Relaxed structures: CaCu3Sn4O12

In CaCu3Sn4O12, one O atom in 24 was replaced by N, S or Se. All runs used one cell of 40 atoms, in which the atoms and the lattice relaxed.

CaCu3Sn4O12 (Im-3), spin-polarized, relaxed in HSE06:
{"group": "Im-3", "cell": {"a": 7.656}, "sites": [["Ca", "2a", 0, 0, 0], ["Cu", "6b", 0, 0, 0.5], ["O", "24g", 0, 0.1717, 0.3076], ["Sn", "8c", 0.25, 0.25, 0.25]]}

CaCu3Sn4O12 (Im-3), spin-polarized, relaxed in HISS:
{"group": "Im-3", "cell": {"a": 7.608}, "sites": [["Ca", "2a", 0, 0, 0], ["Cu", "6b", 0, 0, 0.5], ["O", "24g", 0, 0.1724, 0.3076], ["Sn", "8c", 0.25, 0.25, 0.25]]}

N substituting for O in CaCu3Sn4O12 (Im-3), 1 in 24, spin-polarized, relaxed in r2SCAN:
40
Lattice="0.014 7.6444 0 7.6369 0.014 0 0 0 -7.7115" pbc="T T T"
O 0.017 2.348 -6.405
O 7.643 5.329 -6.415
O 2.519 3.824 -6.24
O 5.143 3.855 -6.228
Sn 1.916 1.913 -5.777
Sn 5.716 1.906 -5.792
Sn 1.922 5.737 -5.785
Sn 5.737 5.75 -5.759
O 1.307 0.003 -5.348
O 6.351 7.639 -5.306
O 3.825 6.189 -5.167
O 3.804 1.499 -5.136
Cu 3.803 0.017 -3.856
O 1.461 2.513 -3.856
O 6.159 2.507 -3.856
Ca 3.835 3.801 -3.856
Cu 7.636 3.821 -3.856
O 1.472 5.134 -3.856
O 6.169 5.116 -3.856
Cu 0.026 7.638 -3.856
O 3.804 1.499 -2.575
O 3.825 6.189 -2.544
O 1.307 0.003 -2.363
O 6.351 7.639 -2.406
Sn 5.737 5.75 -1.952
Sn 1.916 1.913 -1.934
Sn 5.716 1.906 -1.919
Sn 1.922 5.737 -1.927
O 2.519 3.824 -1.472
O 5.143 3.855 -1.484
O 0.017 2.348 -1.307
O 7.643 5.329 -1.296
Cu 3.859 0.02 0
Ca 7.586 0.026 0
O 2.442 1.292 0
N 5.247 1.276 0
Cu 3.841 3.807 0
Cu 7.643 3.839 0
O 2.416 6.357 0
O 5.244 6.388 0

N substituting for O in CaCu3Sn4O12 (Im-3), 1 in 24, spin-polarized, relaxed in PBEsol:
40
Lattice="0.0125 7.6512 0 7.6435 0.0125 0 0 0 -7.7139" pbc="T T T"
O 0.018 2.357 -6.42
O 7.647 5.334 -6.432
O 2.534 3.831 -6.243
O 5.131 3.855 -6.233
Sn 1.917 1.916 -5.781
Sn 5.722 1.905 -5.799
Sn 1.921 5.744 -5.785
Sn 5.738 5.752 -5.759
O 1.293 0.006 -5.349
O 6.369 7.643 -5.307
O 3.825 6.202 -5.157
O 3.808 1.502 -5.126
Cu 3.805 0.02 -3.857
O 1.465 2.532 -3.857
O 6.169 2.514 -3.857
Ca 3.838 3.793 -3.857
Cu 7.641 3.82 -3.857
O 1.463 5.127 -3.857
O 6.168 5.097 -3.857
Cu 0.024 7.645 -3.857
O 3.808 1.502 -2.588
O 3.825 6.202 -2.557
O 1.293 0.006 -2.365
O 6.369 7.643 -2.407
Sn 5.738 5.752 -1.955
Sn 1.917 1.916 -1.933
Sn 5.722 1.905 -1.915
Sn 1.921 5.744 -1.928
O 2.534 3.831 -1.471
O 5.131 3.855 -1.481
O 0.018 2.357 -1.294
O 7.647 5.334 -1.282
Cu 3.864 0.016 0
Ca 7.583 0.014 0
N 5.273 1.244 0
O 2.461 1.293 0
Cu 0.006 3.832 0
Cu 3.841 3.814 0
O 2.416 6.38 0
O 5.241 6.392 0

S substituting for O in CaCu3Sn4O12 (Im-3), 1 in 24, spin-polarized, relaxed in r2SCAN:
40
Lattice="0.0714 7.6809 0 7.7025 0.0716 0 0 0 -7.8328" pbc="T T T"
O 0.044 2.404 -6.474
O 0.059 5.336 -6.493
O 2.595 3.824 -6.336
O 5.223 3.946 -6.238
Sn 1.957 1.915 -5.871
Sn 1.987 5.736 -5.862
Sn 5.838 5.848 -5.853
Sn 5.876 2.03 -5.734
O 6.42 0.077 -5.379
O 1.415 7.669 -5.412
O 3.9 6.272 -5.265
O 3.875 1.566 -5.182
Cu 3.823 0.063 -3.916
O 1.501 2.522 -3.916
O 6.311 2.694 -3.916
Ca 3.832 3.846 -3.916
Cu 0.102 3.898 -3.916
O 1.608 5.141 -3.916
O 6.365 5.311 -3.916
Cu 0.114 7.63 -3.916
O 3.875 1.566 -2.65
O 3.9 6.272 -2.568
O 6.42 0.077 -2.453
O 1.415 7.669 -2.421
Sn 5.876 2.03 -2.099
Sn 1.957 1.915 -1.961
Sn 1.987 5.736 -1.971
Sn 5.838 5.848 -1.979
O 5.223 3.946 -1.595
O 2.595 3.824 -1.497
O 0.044 2.404 -1.359
O 0.059 5.336 -1.34
O 2.158 1.185 0
S 4.972 1.491 0
Cu 0.047 3.861 0
Cu 3.943 3.855 0
O 2.33 6.233 0
O 5.374 6.35 0
Cu 3.728 7.505 0
Ca 0.156 7.614 0

S substituting for O in CaCu3Sn4O12 (Im-3), 1 in 24, spin-polarized, relaxed in PBEsol:
40
Lattice="0.0693 7.692 0 7.7172 0.0694 0 0 0 -7.8185" pbc="T T T"
O 0.038 2.427 -6.474
O 0.067 5.35 -6.497
O 2.614 3.811 -6.318
O 5.221 3.967 -6.241
Sn 1.945 1.899 -5.867
Sn 2.005 5.73 -5.847
Sn 5.852 5.862 -5.839
Sn 5.89 2.034 -5.736
O 6.45 0.088 -5.379
O 1.401 7.66 -5.398
O 3.873 1.569 -5.164
O 3.915 6.298 -5.248
Cu 3.829 0.069 -3.909
O 1.474 2.506 -3.909
O 6.278 2.747 -3.909
Ca 3.808 3.787 -3.909
Cu 0.103 3.897 -3.909
O 1.642 5.096 -3.909
O 6.444 5.352 -3.909
Cu 0.11 7.634 -3.909
O 3.873 1.569 -2.655
O 3.915 6.298 -2.571
O 6.45 0.088 -2.44
O 1.401 7.66 -2.421
Sn 5.89 2.034 -2.083
Sn 1.945 1.899 -1.951
Sn 2.005 5.73 -1.971
Sn 5.852 5.862 -1.98
O 5.221 3.967 -1.578
O 2.614 3.811 -1.501
O 0.038 2.427 -1.345
O 0.067 5.35 -1.321
O 2.121 1.134 0
S 4.864 1.571 0
Cu 3.945 3.84 0
Cu 0.046 3.877 0
O 2.374 6.216 0
O 5.453 6.457 0
Cu 3.748 7.515 0
Ca 0.149 7.553 0

S substituting for O in CaCu3Sn4O12 (Im-3), 1 in 24, spin-polarized, relaxed in HSE06:
40
Lattice="0.0723 7.6734 0 7.6917 0.0724 0 0 0 -7.8272" pbc="T T T"
O 0.046 2.401 -6.461
O 0.059 5.332 -6.481
O 2.584 3.823 -6.332
O 5.225 3.942 -6.234
Sn 1.956 1.915 -5.867
Sn 1.983 5.731 -5.856
Sn 5.829 5.843 -5.849
Sn 5.866 2.031 -5.729
O 6.4 0.078 -5.372
O 1.421 7.663 -5.407
O 3.893 6.267 -5.268
O 3.869 1.566 -5.186
Cu 3.817 0.062 -3.914
O 1.501 2.516 -3.914
O 6.306 2.679 -3.914
Ca 3.822 3.839 -3.914
Cu 0.101 3.894 -3.914
O 1.603 5.145 -3.914
O 6.352 5.309 -3.914
Cu 0.113 7.622 -3.914
O 3.869 1.566 -2.641
O 3.893 6.267 -2.559
O 6.4 0.078 -2.455
O 1.421 7.663 -2.42
Sn 5.866 2.031 -2.099
Sn 1.956 1.915 -1.96
Sn 1.983 5.731 -1.971
Sn 5.829 5.843 -1.978
O 5.225 3.942 -1.593
O 2.584 3.823 -1.495
O 0.046 2.401 -1.367
O 0.059 5.332 -1.347
O 2.168 1.193 0
S 4.992 1.483 0
Cu 0.048 3.857 0
Cu 3.938 3.855 0
O 2.324 6.224 0
O 5.356 6.33 0
Cu 3.719 7.493 0
Ca 0.163 7.615 0

S substituting for O in CaCu3Sn4O12 (Im-3), 1 in 24, spin-polarized, relaxed in HISS:
40
Lattice="0.072 7.626 0 7.6447 0.0721 0 0 0 -7.7784" pbc="T T T"
O 0.047 2.386 -6.413
O 0.056 5.295 -6.433
O 2.563 3.805 -6.293
O 5.197 3.914 -6.194
Sn 1.947 1.909 -5.829
Sn 1.967 5.699 -5.82
Sn 5.792 5.806 -5.815
Sn 5.828 2.017 -5.692
O 1.418 7.62 -5.376
O 6.354 0.074 -5.334
O 3.846 1.554 -5.159
O 3.867 6.226 -5.24
Cu 3.794 0.06 -3.889
O 1.49 2.499 -3.889
O 6.274 2.647 -3.889
Ca 3.811 3.833 -3.889
Cu 0.096 3.87 -3.889
O 1.583 5.126 -3.889
O 6.297 5.269 -3.889
Cu 0.114 7.578 -3.889
O 3.846 1.554 -2.619
O 3.867 6.226 -2.538
O 6.354 0.074 -2.445
O 1.418 7.62 -2.403
Sn 5.828 2.017 -2.086
Sn 1.967 5.699 -1.959
Sn 5.792 5.806 -1.964
Sn 1.947 1.909 -1.95
O 5.197 3.914 -1.585
O 2.563 3.805 -1.485
O 0.047 2.386 -1.365
O 0.056 5.295 -1.346
O 2.172 1.205 0
S 4.998 1.447 0
Cu 0.048 3.831 0
Cu 3.915 3.839 0
O 2.301 6.191 0
O 5.305 6.264 0
Cu 3.695 7.446 0
Ca 0.171 7.584 0

Se substituting for O in CaCu3Sn4O12 (Im-3), 1 in 24, spin-polarized, relaxed in r2SCAN:
40
Lattice="0.0891 7.696 0 7.7262 0.0893 0 0 0 -7.8708" pbc="T T T"
O 0.065 2.436 -6.495
O 0.07 5.358 -6.522
O 2.612 3.835 -6.36
O 5.25 3.98 -6.245
Sn 1.97 1.916 -5.903
Sn 2.005 5.745 -5.88
Sn 5.868 5.878 -5.871
Sn 5.934 2.06 -5.737
O 6.447 0.094 -5.394
O 1.439 7.682 -5.437
O 3.922 6.307 -5.296
O 3.892 1.59 -5.196
Cu 3.83 0.082 -3.935
O 1.515 2.526 -3.935
O 6.355 2.737 -3.935
Ca 3.83 3.827 -3.935
Cu 0.128 3.915 -3.935
O 1.637 5.149 -3.935
O 6.425 5.357 -3.935
Cu 0.14 7.632 -3.935
O 3.892 1.59 -2.675
O 3.922 6.307 -2.575
O 6.447 0.094 -2.477
O 1.439 7.682 -2.434
Sn 5.934 2.06 -2.133
Sn 1.97 1.916 -1.968
Sn 2.005 5.745 -1.99
Sn 5.868 5.878 -2
O 5.25 3.98 -1.625
O 2.612 3.835 -1.51
O 0.065 2.436 -1.376
O 0.07 5.358 -1.349
O 2.126 1.157 0
Se 4.916 1.53 0
Cu 0.065 3.885 0
Cu 3.959 3.909 0
O 2.316 6.197 0
O 5.403 6.351 0
Cu 3.714 7.446 0
Ca 0.183 7.581 0

Se substituting for O in CaCu3Sn4O12 (Im-3), 1 in 24, spin-polarized, relaxed in PBEsol:
40
Lattice="0.0879 7.7114 0 7.7442 0.0881 0 0 0 -7.8509" pbc="T T T"
O 0.062 2.466 -6.488
O 0.078 5.374 -6.52
O 2.634 3.826 -6.333
O 5.25 4.004 -6.255
Sn 1.959 1.9 -5.895
Sn 2.023 5.744 -5.86
Sn 5.884 5.896 -5.851
Sn 5.954 2.067 -5.737
O 6.48 0.106 -5.389
O 1.425 7.679 -5.42
O 3.939 6.339 -5.278
O 3.89 1.591 -5.177
Cu 3.838 0.089 -3.925
O 1.487 2.511 -3.925
O 6.318 2.798 -3.925
Ca 3.804 3.767 -3.925
Cu 0.128 3.916 -3.925
O 1.67 5.106 -3.925
O 6.507 5.402 -3.925
Cu 0.136 7.641 -3.925
O 3.89 1.591 -2.674
O 3.939 6.339 -2.573
O 6.48 0.106 -2.462
O 1.425 7.679 -2.431
Sn 5.954 2.067 -2.114
Sn 1.959 1.9 -1.956
Sn 2.023 5.744 -1.991
Sn 5.884 5.896 -1.999
O 5.25 4.004 -1.596
O 2.634 3.826 -1.518
O 0.062 2.466 -1.363
O 0.078 5.374 -1.331
O 2.098 1.109 0
Se 4.822 1.593 0
Cu 0.063 3.905 0
Cu 3.96 3.914 0
O 2.358 6.179 0
O 5.489 6.464 0
Cu 3.741 7.449 0
Ca 0.174 7.525 0

Se substituting for O in CaCu3Sn4O12 (Im-3), 1 in 24, spin-polarized, relaxed in HSE06:
40
Lattice="0.0901 7.6878 0 7.7144 0.0903 0 0 0 -7.8669" pbc="T T T"
O 0.066 2.433 -6.483
O 0.071 5.355 -6.512
O 2.6 3.834 -6.358
O 5.251 3.976 -6.241
Sn 1.969 1.916 -5.899
Sn 2.002 5.74 -5.876
Sn 5.858 5.872 -5.867
Sn 5.923 2.061 -5.734
O 6.426 0.096 -5.387
O 1.445 7.676 -5.433
O 3.915 6.304 -5.301
O 3.884 1.589 -5.2
Cu 3.824 0.082 -3.933
O 1.515 2.52 -3.933
O 6.351 2.719 -3.933
Ca 3.817 3.814 -3.933
Cu 0.127 3.911 -3.933
O 1.632 5.154 -3.933
O 6.411 5.355 -3.933
Cu 0.138 7.624 -3.933
O 3.884 1.589 -2.666
O 3.915 6.304 -2.566
O 6.426 0.096 -2.48
O 1.445 7.676 -2.434
Sn 5.923 2.061 -2.133
Sn 1.969 1.916 -1.968
Sn 2.002 5.74 -1.991
Sn 5.858 5.872 -2
O 5.251 3.976 -1.625
O 2.6 3.834 -1.509
O 0.066 2.433 -1.384
O 0.071 5.355 -1.355
O 2.138 1.163 0
Se 4.934 1.521 0
Cu 0.066 3.881 0
Cu 3.954 3.907 0
O 2.315 6.187 0
O 5.38 6.329 0
Cu 3.705 7.438 0
Ca 0.192 7.579 0

Se substituting for O in CaCu3Sn4O12 (Im-3), 1 in 24, spin-polarized, relaxed in HISS:
40
Lattice="0.0906 7.6378 0 7.6646 0.0908 0 0 0 -7.8201" pbc="T T T"
O 0.069 5.316 -6.467
O 0.066 2.414 -6.439
O 2.579 3.814 -6.324
O 5.222 3.947 -6.203
Sn 1.96 1.91 -5.861
Sn 1.985 5.706 -5.842
Sn 5.82 5.834 -5.834
Sn 5.881 2.048 -5.697
O 6.378 0.092 -5.351
O 1.442 7.631 -5.402
O 3.888 6.259 -5.274
O 3.861 1.577 -5.174
Cu 3.801 0.079 -3.91
O 1.507 2.505 -3.91
O 6.318 2.687 -3.91
Ca 3.807 3.813 -3.91
Cu 0.123 3.886 -3.91
O 1.613 5.135 -3.91
O 6.354 5.314 -3.91
Cu 0.14 7.578 -3.91
O 3.861 1.577 -2.646
O 6.378 0.092 -2.469
O 3.888 6.259 -2.546
O 1.442 7.631 -2.418
Sn 5.881 2.048 -2.123
Sn 1.96 1.91 -1.959
Sn 1.985 5.706 -1.978
Sn 5.82 5.834 -1.986
O 5.222 3.947 -1.617
O 2.579 3.814 -1.496
O 0.066 2.414 -1.382
O 0.069 5.316 -1.354
O 2.14 1.174 0
Se 4.937 1.488 0
Cu 0.066 3.852 0
Cu 3.93 3.882 0
O 2.294 6.153 0
O 5.327 6.262 0
Cu 3.679 7.392 0
Ca 0.197 7.554 0
